Relaxed structures: Pt2Pd2SiGe

In Pt2Pd2SiGe, a fraction x of the Pd atoms was replaced by Ti. Every composition used one cell of 12 atoms with 4 of these sites, and the atoms and the lattice relaxed.

Pt2Pd2SiGe (P4mm), relaxed in r2SCAN (VASP):
{"group": "P4mm", "cell": {"a": 3.838, "c": 6.321}, "sites": [["Ge", "1b", 0.5, 0.5, 0.7436], ["Pd", "1a", 0, 0, 0.6156], ["Pd", "1b", 0.5, 0.5, 0.3677], ["Pt", "2c", 0, 0.5, 0.0107], ["Si", "1a", 0, 0, 0.2517]]}

Pt2Pd2SiGe (P4mm), relaxed in PBEsol (VASP):
{"group": "P4mm", "cell": {"a": 3.801, "c": 6.308}, "sites": [["Ge", "1b", 0.5, 0.5, 0.7397], ["Pd", "1a", 0, 0, 0.6207], ["Pd", "1b", 0.5, 0.5, 0.3639], ["Pt", "2c", 0, 0.5, 0.01], ["Si", "1a", 0, 0, 0.2557]]}

Pt4TiPd3Si2Ge2 (I4mm), relaxed in PBEsol (VASP):
{"group": "I4mm", "cell": {"a": 5.391, "c": 12.63}, "sites": [["Ge", "2a", 0, 0, 0.1125], ["Ge", "2a", 0, 0, 0.6224], ["Pd", "2a", 0, 0, 0.4352], ["Pd", "4b", 0, 0.5, 0.0631], ["Pt", "8c", 0.2483, 0.2483, 0.2563], ["Si", "4b", 0, 0.5, 0.3796], ["Ti", "2a", 0, 0, 0.9192]]}

Pt2TiPdSiGe (P4mm), relaxed in r2SCAN (VASP):
{"group": "P4mm", "cell": {"a": 3.841, "c": 6.364}, "sites": [["Ge", "1b", 0.5, 0.5, 0.731], ["Pd", "1b", 0.5, 0.5, 0.3559], ["Pt", "2c", 0, 0.5, 0.0037], ["Si", "1a", 0, 0, 0.2565], ["Ti", "1a", 0, 0, 0.6492]]}

Pt2TiPdSiGe (P4mm), relaxed in PBEsol (VASP):
{"group": "P4mm", "cell": {"a": 3.808, "c": 6.351}, "sites": [["Ge", "1b", 0.5, 0.5, 0.7294], ["Pd", "1b", 0.5, 0.5, 0.3536], ["Pt", "2c", 0, 0.5, 0.0032], ["Si", "1a", 0, 0, 0.2597], ["Ti", "1a", 0, 0, 0.651]]}

Pt4Ti3PdSi2Ge2 (I4mm), relaxed in PBEsol (VASP):
{"group": "I4mm", "cell": {"a": 5.363, "c": 12.825}, "sites": [["Ge", "4b", 0, 0.5, 0.1142], ["Pd", "2a", 0, 0, 0.0568], ["Pt", "8c", 0.2498, 0.2498, 0.7558], ["Si", "2a", 0, 0, 0.3901], ["Si", "2a", 0, 0, 0.8768], ["Ti", "2a", 0, 0, 0.5861], ["Ti", "4b", 0, 0.5, 0.4192]]}

Pt2Ti2SiGe (P4mm), relaxed in r2SCAN (VASP):
{"group": "P4mm", "cell": {"a": 3.815, "c": 6.442}, "sites": [["Ge", "1b", 0.5, 0.5, 0.7212], ["Pt", "2c", 0, 0.5, 0.0079], ["Si", "1a", 0, 0, 0.2693], ["Ti", "1a", 0, 0, 0.6633], ["Ti", "1b", 0.5, 0.5, 0.3303]]}

Pt2Ti2SiGe (P4mm), relaxed in PBEsol (VASP):
{"group": "P4mm", "cell": {"a": 3.787, "c": 6.419}, "sites": [["Ge", "1b", 0.5, 0.5, 0.7203], ["Pt", "2c", 0, 0.5, 0.0073], ["Si", "1a", 0, 0, 0.2708], ["Ti", "1a", 0, 0, 0.6641], ["Ti", "1b", 0.5, 0.5, 0.3302]]}
